Relaxed structures from a DFT study of Ge on Ga's site in GaAs (F-43m)

They can include metastable forms and reference structures, such as a clean host or a free molecule. Learned potentials proposed many of the starting structures, and made any amorphous part.

A periodic cell (As27Ga26Ge, charge +1), relaxed in r2SCAN:
54
Lattice="-8.502 0 8.502 0 8.502 8.502 -8.502 8.502 0" pbc="T T T"
Ga -2.843 2.862 0.031
Ga -5.654 5.669 0.037
Ga -2.836 0.039 2.848
Ga -5.656 2.842 2.846
Ga -2.828 5.662 2.846
Ga -0.018 2.852 2.855
Ga -8.461 5.667 2.852
Ga -5.642 8.472 2.86
As -4.239 4.251 4.262
As -7.071 7.089 4.277
As -9.904 9.922 4.271
Ga -5.657 0.039 5.665
Ga -8.471 2.862 5.66
Ga -11.331 5.691 5.675
Ga -5.652 5.662 5.677
Ga -0.026 5.663 5.664
Ga -8.491 8.506 5.686
Ga -2.842 8.477 5.659
Ga -11.331 11.336 5.674
Ga -5.668 11.342 5.682
As -7.078 4.267 7.098
As -9.91 7.093 7.094
As -4.252 7.093 7.094
As -12.736 9.922 7.099
As -7.075 9.926 7.095
As -9.91 12.744 7.093
Ge -8.498 0.022 8.508
Ga -5.647 2.853 8.486
Ga -8.493 5.686 8.51
Ga -2.835 5.662 8.479
Ga -11.319 8.507 8.511
Ga -5.667 8.508 8.509
Ga -8.492 11.334 8.51
As -9.906 4.267 9.924
As -12.73 7.089 9.93
As -7.076 7.096 9.927
As -15.562 9.932 9.945
As -9.909 9.927 9.925
As -4.252 9.93 9.921
As -7.075 12.749 9.928
As -12.741 12.767 9.936
As -9.913 15.59 9.93
Ga -5.663 5.684 11.342
Ga -8.495 8.509 11.334
Ga -11.321 11.341 11.335
As -9.912 7.093 12.747
As -7.084 9.93 12.75
As -12.744 9.942 12.761
As -15.571 12.767 12.765
As -9.922 12.773 12.755
As -12.748 15.603 12.758
As -9.929 9.941 15.578
As -12.753 12.774 15.584
As -15.581 15.591 15.591

A periodic cell (As27Ga26Ge, charge -1), relaxed in r2SCAN:
54
Lattice="-8.502 0 8.502 0 8.502 8.502 -8.502 8.502 0" pbc="T T T"
Ge -7.74 7.71 0.756
As -4.275 4.304 4.227
As -7.103 7.13 4.235
As -9.951 9.95 4.233
Ga -2.854 2.885 5.646
Ga -5.688 5.722 5.66
Ga -8.524 8.536 5.654
As -7.113 4.275 7.048
As -9.939 7.109 7.067
As -4.247 7.138 7.062
As -12.769 9.952 7.053
As -7.098 9.951 7.07
As -9.933 12.796 7.072
Ga -5.684 2.881 8.466
Ga -8.519 5.682 8.485
Ga -2.874 5.698 8.494
Ga -11.351 8.536 8.482
Ga -5.675 8.531 8.491
Ga -8.515 11.37 8.49
As -9.955 4.273 9.892
As -12.769 7.128 9.903
As -7.106 7.112 9.9
As -15.569 10.006 9.932
As -9.935 9.952 9.908
As -4.266 9.977 9.887
As -12.769 12.76 9.909
As -7.105 12.803 9.898
As -10.027 15.571 9.989
Ga -8.536 2.877 11.318
Ga -11.341 5.721 11.317
Ga -5.693 5.683 11.312
Ga -8.515 8.531 11.332
Ga -2.906 8.546 11.329
Ga -5.697 11.38 11.308
Ga -14.141 8.592 11.366
Ga -11.348 11.364 11.352
Ga -8.559 14.163 11.375
As -7.118 9.978 12.74
As -15.597 12.758 12.738
As -12.774 15.602 12.731
As -9.941 7.137 12.76
As -12.704 9.935 12.802
As -9.916 12.724 12.802
Ga -8.509 5.697 14.133
Ga -5.672 8.548 14.097
Ga -14.156 11.362 14.159
Ga -11.352 14.169 14.153
Ga -11.232 8.618 14.276
Ga -8.587 11.261 14.262
As -15.508 15.567 15.477
As -12.701 12.719 15.589
As -9.703 9.748 15.802
Ga -11.242 11.257 16.921
Ga -14.126 14.159 16.947

A periodic cell (As27Ga26Ge, atomic moments summing to 0.6 μB), relaxed in r2SCAN:
54
Lattice="-8.502 0 8.502 0 8.502 8.502 -8.502 8.502 0" pbc="T T T"
Ga -2.815 2.83 0.04
Ge -8.459 8.437 0.044
Ga -5.671 2.859 2.831
Ga -8.512 5.669 2.849
Ga -0.014 2.856 2.851
Ga -11.366 8.51 2.878
As -7.092 7.103 4.247
As -4.249 4.271 4.253
As -9.923 9.935 4.261
Ga -14.125 8.511 5.64
Ga -8.462 2.829 5.687
Ga -2.827 2.861 5.673
Ga -11.324 5.66 5.678
Ga -5.665 5.692 5.663
Ga -8.502 8.519 5.672
Ga -2.809 8.495 5.693
As -7.074 4.281 7.091
As -9.917 7.098 7.085
As -4.247 7.093 7.099
As -12.741 9.936 7.081
As -7.08 9.931 7.092
As -9.91 12.776 7.096
Ga -5.65 2.858 8.487
Ga -14.151 5.667 8.492
Ga -8.497 5.691 8.506
Ga -11.331 8.519 8.501
Ga -5.665 8.514 8.51
Ga -8.499 11.348 8.505
Ga -11.347 14.167 8.516
As -9.912 4.281 9.93
As -12.754 7.103 9.912
As -7.075 7.095 9.93
As -9.912 9.931 9.924
As -4.254 9.928 9.938
As -15.573 9.977 9.93
As -12.751 12.751 9.934
As -7.088 12.782 9.915
As -9.99 15.587 9.982
Ga -11.34 5.691 11.34
Ga -14.168 8.512 11.337
Ga -8.494 8.514 11.34
Ga -11.328 11.339 11.35
Ga -14.167 14.171 11.342
As -9.904 7.092 12.758
As -12.734 9.914 12.771
As -7.065 9.928 12.751
As -15.574 12.75 12.757
As -9.901 12.738 12.779
As -12.745 15.57 12.762
Ga -14.156 11.338 14.178
Ga -16.99 14.168 14.163
As -15.521 15.587 15.52
As -9.887 9.926 15.621
As -12.726 12.738 15.603

A periodic cell (As27Ga26Ge, charge -1), relaxed in r2SCAN:
54
Lattice="-8.502 0 8.502 0 8.502 8.502 -8.502 8.502 0" pbc="T T T"
Ge -8.133 8.069 0.336
As -4.275 4.267 4.202
As -7.117 7.105 4.191
As -9.957 9.919 4.208
Ga -2.84 2.861 5.629
Ga -5.698 5.689 5.609
Ga -8.532 8.506 5.626
Ga -2.728 8.461 5.752
As -12.759 9.924 7.02
As -7.075 4.248 7.051
As -9.928 7.068 7.052
As -4.266 7.054 7.068
As -7.1 9.903 7.058
As -9.924 12.78 7.054
Ga -11.348 8.508 8.449
Ga -5.642 2.855 8.467
Ga -8.507 5.648 8.47
Ga -2.88 5.634 8.512
Ga -5.683 8.479 8.478
Ga -2.739 11.202 8.507
Ga -8.516 11.34 8.463
As -7.13 12.819 9.848
As -9.926 4.246 9.9
As -7.081 7.046 9.899
As -12.779 7.099 9.859
As -9.917 9.903 9.883
As -4.295 9.917 9.906
As -15.528 10.036 9.94
As -12.739 12.696 9.915
As -10.128 15.546 10.004
Ga -8.508 2.85 11.326
Ga -11.364 5.686 11.283
Ga -14.151 8.542 11.322
Ga -8.498 8.48 11.301
Ga -11.321 11.295 11.349
Ga -5.718 11.393 11.261
Ga -14.172 14.115 11.311
Ga -8.587 14.165 11.327
Ga -2.943 8.482 11.359
As -9.908 7.055 12.716
As -7.069 9.918 12.688
As -15.568 12.693 12.741
As -12.75 15.514 12.732
As -12.677 9.858 12.804
As -9.885 12.658 12.797
Ga -5.612 8.489 14.039
Ga -8.464 5.637 14.103
Ga -8.472 11.208 14.237
Ga -14.132 11.294 14.161
Ga -11.322 14.099 14.155
As -15.462 15.544 15.356
As -12.676 12.653 15.593
As -9.7 9.696 15.775
Ga -14.144 14.156 16.895

A periodic cell (As64Ga63Ge, charge +1), relaxed in r2SCAN:
128
Lattice="-11.336 0 11.336 0 11.336 11.336 -11.336 11.336 0" pbc="T T T"
Ga -2.848 2.849 0.027
Ga -5.67 5.67 0.007
Ga -8.491 8.49 0.03
Ga -2.845 0.03 2.844
Ga -5.673 2.84 2.839
Ga -0.028 2.846 2.847
Ga -8.495 5.66 2.841
Ga -2.84 5.672 2.84
Ga -11.305 8.49 2.847
Ga -5.662 8.493 2.842
Ga -8.487 11.304 2.849
As -4.252 4.25 4.252
As -7.083 7.082 4.253
As -9.917 9.917 4.266
As -12.752 12.752 4.264
Ga -5.669 0.007 5.667
Ga -8.497 2.839 5.663
Ga -2.84 2.838 5.674
Ga -11.328 5.67 5.667
Ga -5.668 5.664 5.669
Ga -0.009 5.668 5.669
Ga -14.17 8.506 5.67
Ga -8.494 8.493 5.675
Ga -2.842 8.493 5.662
Ga -11.335 11.335 5.683
Ga -5.668 11.326 5.668
Ga -8.504 14.17 5.672
As -7.085 4.25 7.085
As -9.919 7.087 7.088
As -4.252 7.082 7.084
As -12.755 9.918 7.089
As -7.087 9.919 7.088
As -15.585 12.752 7.087
As -9.916 12.755 7.088
As -12.753 15.584 7.087
Ga -8.493 0.029 8.49
Ga -11.31 2.849 8.488
Ga -5.663 2.838 8.497
Ga -14.171 5.674 8.502
Ga -8.496 5.671 8.497
Ga -2.841 5.66 8.495
Ga -17.003 8.506 8.502
Ga -11.334 8.504 8.504
Ga -5.674 8.493 8.495
Ga -0.032 8.49 8.489
Ga -14.168 11.337 8.505
Ga -8.504 11.334 8.504
Ga -2.849 11.306 8.487
Ga -11.338 14.167 8.505
Ga -5.673 14.171 8.502
Ga -8.505 17.002 8.504
As -9.92 4.263 9.92
As -12.756 7.089 9.917
As -7.087 7.086 9.919
As -15.585 9.917 9.918
As -9.919 9.92 9.92
As -4.265 9.918 9.918
As -18.41 12.752 9.92
As -12.752 12.752 9.92
As -7.088 12.756 9.916
As -15.585 15.584 9.92
As -9.918 15.585 9.918
As -12.754 18.407 9.918
Ge -11.337 0.005 11.336
Ga -8.49 2.846 11.309
Ga -11.337 5.683 11.336
Ga -5.667 5.668 11.329
Ga -14.169 8.504 11.338
Ga -8.504 8.504 11.334
Ga -2.846 8.489 11.305
Ga -16.99 11.335 11.337
Ga -11.336 11.335 11.336
Ga -5.683 11.336 11.335
Ga -14.168 14.167 11.335
Ga -8.505 14.168 11.338
Ga -11.336 16.99 11.336
As -12.753 4.264 12.753
As -15.585 7.087 12.753
As -9.918 7.089 12.755
As -18.407 9.917 12.755
As -12.753 9.92 12.753
As -7.088 9.918 12.754
As -21.249 12.755 12.76
As -15.585 12.755 12.756
As -9.92 12.753 12.752
As -4.263 12.754 12.751
As -18.423 15.586 12.757
As -12.755 15.584 12.755
As -7.087 15.585 12.752
As -15.583 18.426 12.756
As -9.918 18.407 12.755
As -12.754 21.251 12.755
Ga -8.503 5.672 14.169
Ga -11.339 8.504 14.168
Ga -5.67 8.505 14.169
Ga -14.169 11.334 14.168
Ga -8.504 11.338 14.168
Ga -17 14.17 14.169
Ga -11.335 14.168 14.167
Ga -14.168 17.002 14.167
As -12.753 7.086 15.585
As -15.585 9.919 15.585
As -9.918 9.918 15.583
As -18.423 12.758 15.585
As -12.756 12.756 15.584
As -7.087 12.754 15.585
As -21.252 15.586 15.586
As -15.588 15.591 15.587
As -9.92 15.585 15.585
As -18.421 18.423 15.587
As -12.757 18.427 15.583
As -15.584 21.256 15.583
Ga -8.504 8.505 17.002
Ga -11.337 11.336 16.989
Ga -14.17 14.171 16.999
Ga -17.005 17.007 17.003
As -12.755 9.918 18.406
As -15.586 12.759 18.422
As -9.922 12.754 18.408
As -18.421 15.591 18.42
As -12.758 15.588 18.421
As -21.254 18.426 18.425
As -15.589 18.424 18.419
As -18.426 21.256 18.424
As -12.761 12.757 21.247
As -15.587 15.588 21.251
As -18.427 18.427 21.252
As -21.255 21.251 21.254

A periodic cell (As64Ga63Ge, atomic moments summing to 0.6 μB), relaxed in r2SCAN:
128
Lattice="-11.336 0 11.336 0 11.336 11.336 -11.336 11.336 0" pbc="T T T"
Ga -2.841 2.842 0.015
Ga -5.664 5.664 0
Ga -8.488 8.489 0.007
Ge -11.337 11.334 0.005
Ga -5.672 2.838 2.839
Ga -0.011 2.845 2.849
Ga -8.501 5.668 2.836
Ga -2.836 5.673 2.838
Ga -11.331 8.487 2.85
Ga -8.491 11.327 2.845
Ga -2.85 0.007 2.852
As -7.086 7.09 4.25
As -4.252 4.254 4.252
As -9.922 9.921 4.255
As -12.756 12.754 4.257
Ga -8.498 2.839 5.664
Ga -2.838 2.84 5.672
Ga -11.337 5.664 5.673
Ga -5.67 5.673 5.667
Ga -14.171 8.497 5.673
Ga -8.503 8.504 5.671
Ga -17.003 11.335 5.67
Ga -11.339 11.338 5.674
Ga -5.665 11.336 5.672
Ga -8.501 14.167 5.67
Ga -11.334 17.002 5.669
As -7.084 4.254 7.083
As -9.92 7.086 7.086
As -4.252 7.088 7.084
As -12.756 9.918 7.085
As -7.085 9.921 7.087
As -15.587 12.753 7.084
As -9.92 12.753 7.087
As -12.753 15.589 7.086
Ga -8.486 0.009 8.488
Ga -11.321 2.842 8.495
Ga -5.663 2.841 8.498
Ga -14.163 5.664 8.51
Ga -8.499 5.674 8.5
Ga -2.837 5.669 8.5
Ga -17 8.497 8.502
Ga -11.336 8.505 8.503
Ga -5.671 8.502 8.503
Ga -0.005 8.488 8.49
Ga -14.171 11.337 8.501
Ga -8.505 11.335 8.506
Ga -2.84 11.322 8.496
Ga -11.338 14.172 8.504
Ga -5.666 14.165 8.508
As -9.915 4.256 9.92
As -12.75 7.088 9.922
As -7.083 7.084 9.922
As -15.587 9.918 9.916
As -9.92 9.917 9.924
As -4.254 9.918 9.925
As -18.413 12.755 9.914
As -12.755 12.754 9.918
As -7.088 12.751 9.923
As -15.586 15.589 9.919
As -9.917 15.589 9.918
As -12.753 18.418 9.919
Ga -8.487 2.845 11.325
Ga -11.335 5.672 11.338
Ga -14.17 8.505 11.337
Ga -8.5 8.502 11.338
Ga -2.848 8.486 11.333
Ga -16.999 11.339 11.334
Ga -11.336 11.338 11.336
Ga -5.673 11.336 11.341
Ga -14.169 14.173 11.335
Ga -8.504 14.171 11.339
Ga -17.004 17.002 11.34
Ga -11.337 17.002 11.337
As -18.416 9.92 12.75
As -12.751 4.255 12.756
As -15.586 7.085 12.752
As -9.918 7.087 12.754
As -12.749 9.917 12.752
As -7.083 9.916 12.758
As -9.916 12.75 12.755
As -21.221 12.787 12.785
As -15.584 12.753 12.752
As -4.255 12.752 12.758
As -18.418 15.587 12.756
As -12.754 15.588 12.755
As -7.084 15.587 12.753
As -15.591 18.415 12.759
As -9.918 18.418 12.753
As -12.789 21.217 12.791
Ga -8.505 5.667 14.169
Ga -17.001 8.504 14.17
Ga -11.335 8.502 14.173
Ga -14.167 11.335 14.168
Ga -8.499 11.336 14.174
Ga -17.003 14.167 14.171
Ga -11.334 14.171 14.169
Ga -14.172 17.001 14.176
Ga -17.006 19.834 14.174
As -12.751 7.084 15.589
As -15.585 9.921 15.587
As -9.914 9.916 15.589
As -18.418 12.751 15.59
As -12.749 12.751 15.585
As -7.082 12.752 15.589
As -21.252 15.587 15.591
As -15.586 15.581 15.592
As -9.919 15.587 15.587
As -18.421 18.415 15.588
As -12.754 18.414 15.594
As -15.591 21.248 15.595
Ga -14.17 8.502 17.002
Ga -11.332 11.336 17
Ga -14.165 14.164 17.007
Ga -17.003 17.002 17.007
Ga -19.835 19.834 17.004
As -12.748 9.918 18.418
As -15.585 12.75 18.424
As -9.914 12.753 18.416
As -18.416 15.581 18.422
As -12.751 15.583 18.424
As -21.25 18.415 18.419
As -15.583 18.413 18.426
As -18.415 21.249 18.419
Ga -19.832 17.001 19.837
As -12.778 12.781 21.227
As -21.22 21.222 21.222
As -15.585 15.583 21.257
As -18.415 18.415 21.254

A periodic cell (As27Ga26Ge, charge +1), relaxed in HSE06:
54
Lattice="-8.502 0 8.502 0 8.502 8.502 -8.502 8.502 0" pbc="T T T"
Ga -2.843 2.862 0.031
Ga -5.654 5.669 0.037
Ga -2.836 0.039 2.848
Ga -5.656 2.842 2.846
Ga -2.828 5.662 2.846
Ga -0.018 2.852 2.855
Ga -8.461 5.667 2.852
Ga -5.642 8.472 2.86
As -4.239 4.251 4.262
As -7.071 7.089 4.277
As -9.904 9.922 4.271
Ga -5.657 0.039 5.665
Ga -8.471 2.862 5.66
Ga -11.331 5.691 5.675
Ga -5.652 5.662 5.677
Ga -0.026 5.663 5.664
Ga -8.491 8.506 5.686
Ga -2.842 8.477 5.659
Ga -11.331 11.336 5.674
Ga -5.668 11.342 5.682
As -7.078 4.267 7.098
As -9.91 7.093 7.094
As -4.252 7.093 7.094
As -12.736 9.922 7.099
As -7.075 9.926 7.095
As -9.91 12.744 7.093
Ge -8.498 0.022 8.508
Ga -5.647 2.853 8.486
Ga -8.493 5.686 8.51
Ga -2.835 5.662 8.479
Ga -11.319 8.507 8.511
Ga -5.667 8.508 8.509
Ga -8.492 11.334 8.51
As -9.906 4.267 9.924
As -12.73 7.089 9.93
As -7.076 7.096 9.927
As -15.562 9.932 9.945
As -9.909 9.927 9.925
As -4.252 9.93 9.921
As -7.075 12.749 9.928
As -12.741 12.767 9.936
As -9.913 15.59 9.93
Ga -5.663 5.684 11.342
Ga -8.495 8.509 11.334
Ga -11.321 11.341 11.335
As -9.912 7.093 12.747
As -7.084 9.93 12.75
As -12.744 9.942 12.761
As -15.571 12.767 12.765
As -9.922 12.773 12.755
As -12.748 15.603 12.758
As -9.929 9.941 15.578
As -12.753 12.774 15.584
As -15.581 15.591 15.591

A periodic cell (As27Ga26Ge, net moment 1 μB), relaxed in HSE06:
54
Lattice="-8.502 0 8.502 0 8.502 8.502 -8.502 8.502 0" pbc="T T T"
Ga -2.817 2.831 0.029
Ge -8.461 8.425 0.042
Ga -5.671 2.859 2.833
Ga -0.01 2.853 2.847
Ga -8.512 5.675 2.848
Ga -2.87 0.009 2.88
As -4.248 4.27 4.253
As -7.088 7.101 4.252
As -9.924 9.934 4.259
Ga -14.123 8.512 5.633
Ga -8.473 2.832 5.685
Ga -2.826 2.861 5.675
Ga -11.324 5.664 5.679
Ga -5.664 5.69 5.667
Ga -8.503 8.519 5.672
Ga -2.812 8.498 5.691
As -7.075 4.273 7.09
As -9.914 7.097 7.089
As -4.246 7.094 7.098
As -12.743 9.935 7.08
As -7.081 9.928 7.093
As -9.91 12.78 7.096
Ga -5.653 2.854 8.492
Ga -14.153 5.674 8.492
Ga -8.496 5.686 8.508
Ga -11.331 8.519 8.501
Ga -5.662 8.515 8.513
Ga -8.498 11.35 8.506
Ga -11.347 14.172 8.521
As -9.914 4.272 9.929
As -12.75 7.101 9.916
As -7.076 7.095 9.928
As -9.91 9.928 9.923
As -4.25 9.933 9.936
As -15.576 9.968 9.927
As -12.75 12.75 9.932
As -7.086 12.781 9.917
As -10.003 15.589 9.997
Ga -11.335 5.69 11.341
Ga -14.167 8.511 11.337
Ga -8.491 8.515 11.342
Ga -11.326 11.339 11.347
Ga -14.166 14.173 11.342
As -9.905 7.095 12.76
As -12.737 9.917 12.769
As -7.068 9.931 12.755
As -15.576 12.75 12.757
As -9.905 12.744 12.774
As -12.744 15.571 12.762
Ga -14.159 11.338 14.18
Ga -16.985 14.174 14.163
As -15.506 15.59 15.507
As -9.882 9.916 15.624
As -12.731 12.744 15.6

A periodic cell (As27Ga26Ge, charge -1), relaxed in HSE06:
54
Lattice="-8.502 0 8.502 0 8.502 8.502 -8.502 8.502 0" pbc="T T T"
Ge -7.737 7.707 0.76
As -4.27 4.296 4.232
As -7.107 7.134 4.228
As -9.948 9.948 4.236
Ga -2.849 2.88 5.652
Ga -5.689 5.721 5.65
Ga -8.522 8.534 5.657
As -7.112 4.279 7.045
As -9.937 7.108 7.069
As -4.252 7.135 7.061
As -12.766 9.949 7.057
As -7.097 9.951 7.072
As -9.93 12.794 7.075
Ga -5.684 2.88 8.462
Ga -8.517 5.683 8.488
Ga -2.873 5.695 8.492
Ga -11.348 8.534 8.484
Ga -5.675 8.53 8.492
Ga -8.513 11.368 8.493
As -9.957 4.278 9.893
As -12.777 7.132 9.898
As -7.104 7.112 9.902
As -15.574 10.005 9.928
As -9.933 9.952 9.909
As -4.271 9.98 9.889
As -12.773 12.763 9.907
As -7.11 12.813 9.893
As -10.026 15.576 9.986
Ga -8.54 2.877 11.317
Ga -11.352 5.72 11.316
Ga -5.694 5.684 11.312
Ga -8.512 8.53 11.331
Ga -2.906 8.55 11.33
Ga -11.348 11.366 11.346
Ga -5.699 11.389 11.305
Ga -14.141 8.593 11.365
Ga -8.563 14.162 11.375
As -7.115 9.982 12.735
As -15.6 12.761 12.735
As -12.778 15.603 12.727
As -9.942 7.134 12.755
As -12.701 9.939 12.805
As -9.921 12.72 12.808
Ga -8.511 5.695 14.134
Ga -5.671 8.552 14.097
Ga -14.161 11.364 14.159
Ga -11.354 14.176 14.152
Ga -11.226 8.617 14.281
Ga -8.587 11.255 14.267
As -15.512 15.573 15.478
As -12.695 12.716 15.585
As -9.684 9.729 15.822
Ga -11.238 11.251 16.921
Ga -14.127 14.157 16.943

A periodic cell (As27Ga26Ge, charge +1), relaxed in DD-RSH-CAM:
54
Lattice="-8.502 0 8.502 0 8.502 8.502 -8.502 8.502 0" pbc="T T T"
Ga -2.84 2.858 0.03
Ga -5.654 5.669 0.037
Ga -2.833 0.034 2.847
Ga -5.657 2.84 2.845
Ga -2.828 5.665 2.845
Ga -0.016 2.852 2.854
Ga -8.463 5.669 2.85
Ga -5.646 8.477 2.856
As -4.241 4.252 4.261
As -7.073 7.091 4.272
As -9.906 9.923 4.267
Ga -5.657 0.035 5.669
Ga -8.47 2.858 5.662
Ga -11.328 5.688 5.676
Ga -5.655 5.664 5.676
Ga -0.023 5.667 5.668
Ga -8.491 8.508 5.685
Ga -2.84 8.479 5.662
Ga -11.33 11.338 5.675
Ga -5.667 11.343 5.681
As -7.079 4.265 7.098
As -9.91 7.094 7.094
As -4.251 7.092 7.093
As -12.738 9.923 7.098
As -7.076 9.927 7.094
As -9.91 12.749 7.094
Ge -8.497 0.021 8.507
Ga -5.649 2.851 8.488
Ga -8.494 5.685 8.51
Ga -2.833 5.667 8.482
Ga -11.32 8.508 8.511
Ga -5.667 8.509 8.509
Ga -8.493 11.335 8.51
As -9.907 4.264 9.924
As -12.733 7.091 9.929
As -7.076 7.095 9.927
As -15.575 9.923 9.933
As -9.911 9.927 9.927
As -4.249 9.927 9.923
As -12.741 12.767 9.932
As -7.077 12.751 9.928
As -9.901 15.6 9.92
Ga -5.662 5.684 11.341
Ga -8.495 8.509 11.335
Ga -11.323 11.343 11.337
As -9.912 7.093 12.75
As -12.745 9.938 12.76
As -7.082 9.927 12.753
As -15.573 12.768 12.764
As -9.919 12.77 12.756
As -12.747 15.6 12.76
As -9.917 9.931 15.588
As -12.75 12.771 15.587
As -15.588 15.599 15.603

A periodic cell (As27Ga26Ge, net moment 1 μB), relaxed in DD-RSH-CAM:
54
Lattice="-8.502 0 8.502 0 8.502 8.502 -8.502 8.502 0" pbc="T T T"
Ga -2.813 2.828 0.03
Ge -8.459 8.422 0.044
Ga -5.672 2.859 2.832
Ga -0.011 2.851 2.844
Ga -8.513 5.677 2.847
Ga -2.871 0.01 2.879
As -4.248 4.27 4.253
As -7.089 7.102 4.251
As -9.924 9.934 4.259
Ga -5.622 0.011 5.633
Ga -8.471 2.829 5.689
Ga -2.825 2.861 5.676
Ga -11.324 5.662 5.679
Ga -5.664 5.69 5.666
Ga -8.503 8.518 5.672
Ga -2.81 8.498 5.693
As -7.075 4.275 7.09
As -9.915 7.097 7.088
As -4.247 7.095 7.098
As -12.743 9.935 7.08
As -7.081 9.928 7.093
As -9.909 12.782 7.096
Ga -5.655 2.853 8.49
Ga -14.154 5.676 8.491
Ga -8.496 5.687 8.508
Ga -11.331 8.519 8.501
Ga -5.662 8.515 8.513
Ga -8.498 11.35 8.506
Ga -11.346 14.174 8.521
As -9.914 4.274 9.928
As -12.751 7.101 9.915
As -7.075 7.095 9.929
As -9.91 9.928 9.923
As -4.251 9.933 9.935
As -15.58 9.964 9.922
As -12.75 12.749 9.931
As -7.087 12.783 9.916
As -9.999 15.595 9.993
Ga -11.336 5.69 11.341
Ga -14.168 8.512 11.336
Ga -8.491 8.515 11.342
Ga -11.326 11.338 11.348
Ga -14.166 14.171 11.342
As -9.905 7.095 12.759
As -12.737 9.915 12.769
As -7.069 9.932 12.754
As -15.577 12.748 12.758
As -9.902 12.742 12.774
As -12.744 15.57 12.763
Ga -14.158 11.338 14.18
Ga -16.985 14.176 14.163
As -15.51 15.597 15.511
As -9.876 9.909 15.63
As -12.73 12.742 15.602

A periodic cell (As27Ga26Ge, charge -1), relaxed in DD-RSH-CAM:
54
Lattice="-8.502 0 8.502 0 8.502 8.502 -8.502 8.502 0" pbc="T T T"
Ge -7.734 7.703 0.763
As -4.271 4.297 4.231
As -7.109 7.136 4.224
As -9.947 9.947 4.237
Ga -5.691 5.723 5.648
Ga -2.849 2.88 5.652
Ga -8.521 8.533 5.659
As -7.116 4.278 7.038
As -9.937 7.106 7.069
As -4.249 7.14 7.054
As -12.765 9.948 7.057
As -7.095 9.952 7.071
As -9.928 12.794 7.077
Ga -5.688 2.88 8.457
Ga -8.517 5.68 8.487
Ga -2.873 5.699 8.488
Ga -11.347 8.533 8.485
Ga -5.673 8.53 8.492
Ga -8.511 11.367 8.494
As -9.963 4.277 9.889
As -12.781 7.134 9.897
As -7.105 7.113 9.901
As -15.584 10.003 9.918
As -9.934 9.952 9.911
As -4.27 9.988 9.884
As -12.773 12.762 9.903
As -7.112 12.818 9.892
As -10.024 15.585 9.979
Ga -8.545 2.876 11.313
Ga -11.354 5.722 11.314
Ga -5.695 5.682 11.311
Ga -8.513 8.53 11.333
Ga -2.908 8.555 11.327
Ga -11.349 11.367 11.348
Ga -5.702 11.392 11.303
Ga -14.144 8.598 11.363
Ga -8.566 14.164 11.374
As -7.121 9.989 12.735
As -15.603 12.759 12.735
As -12.778 15.605 12.726
As -9.949 7.139 12.757
As -12.696 9.934 12.81
As -9.917 12.716 12.813
Ga -8.515 5.698 14.134
Ga -5.674 8.557 14.095
Ga -14.158 11.364 14.158
Ga -11.355 14.174 14.151
Ga -11.212 8.627 14.295
Ga -8.597 11.241 14.281
As -15.519 15.582 15.48
As -12.69 12.711 15.589
As -9.65 9.696 15.856
Ga -11.224 11.237 16.911
Ga -14.128 14.159 16.939
